Relaxed structures: CdMgO2

In CdMgO2, one Mg atom in 9 was replaced by Cu, Ga or Sb. All runs used one cell of 36 atoms, in which the atoms and the lattice relaxed.

Cu substituting for Mg in CdMgO2 (P3m1), 1 in 9, spin-polarized, relaxed in PBE (VASP):
{"group": "R3m", "cell": {"a": 10.335, "c": 16.982}, "sites": [["Cd", "9b", 0.1098, 0.5549, 0.779], ["Cd", "9b", 0.1103, 0.2206, 0.7814], ["Cd", "9b", 0.1109, 0.2218, 0.4469], ["Cu", "3a", 0, 0, 0.9437], ["Mg", "3a", 0, 0, 0.2764], ["Mg", "3a", 0, 0, 0.6104], ["Mg", "18c", 0.0002, 0.3326, 0.6106], ["O", "3a", 0, 0, 0.0556], ["O", "3a", 0, 0, 0.3922], ["O", "3a", 0, 0, 0.726], ["O", "9b", 0.1044, 0.5522, 0.5787], ["O", "9b", 0.1107, 0.2214, 0.5782], ["O", "9b", 0.1111, 0.2222, 0.2438], ["O", "18c", 0.0011, 0.3344, 0.393]]}

Ga substituting for Mg in CdMgO2 (P3m1), 1 in 9, relaxed in PBE (VASP):
{"group": "R3m", "cell": {"a": 10.287, "c": 17.181}, "sites": [["Cd", "9b", 0.1105, 0.2211, 0.7786], ["Cd", "9b", 0.1107, 0.5554, 0.1136], ["Cd", "9b", 0.1109, 0.5554, 0.7815], ["Ga", "3a", 0, 0, 0.9445], ["Mg", "3a", 0, 0, 0.2787], ["Mg", "3a", 0, 0, 0.6091], ["Mg", "18c", 0.0007, 0.3314, 0.6113], ["O", "3a", 0, 0, 0.0536], ["O", "3a", 0, 0, 0.3928], ["O", "3a", 0, 0, 0.7236], ["O", "9b", 0.1049, 0.2098, 0.9126], ["O", "9b", 0.1108, 0.5554, 0.2445], ["O", "9b", 0.1111, 0.2221, 0.2451], ["O", "18c", 0.0005, 0.3323, 0.0587]]}

Sb substituting for Mg in CdMgO2 (P3m1), 1 in 9, relaxed in PBE (VASP):
{"group": "R3m", "cell": {"a": 10.442, "c": 17.038}, "sites": [["Cd", "9b", 0.1095, 0.5547, 0.7765], ["Cd", "9b", 0.11, 0.2201, 0.7818], ["Cd", "9b", 0.1107, 0.2214, 0.4461], ["Mg", "3a", 0, 0, 0.6112], ["Mg", "3a", 0, 0, 0.9436], ["Mg", "18c", 0.0074, 0.3336, 0.6123], ["O", "3a", 0, 0, 0.0591], ["O", "3a", 0, 0, 0.3772], ["O", "3a", 0, 0, 0.7269], ["O", "9b", 0.0909, 0.5454, 0.9135], ["O", "9b", 0.1103, 0.2207, 0.5781], ["O", "9b", 0.1105, 0.5552, 0.5811], ["O", "18c", 0.0017, 0.3345, 0.3945], ["Sb", "3a", 0, 0, 0.2594]]}
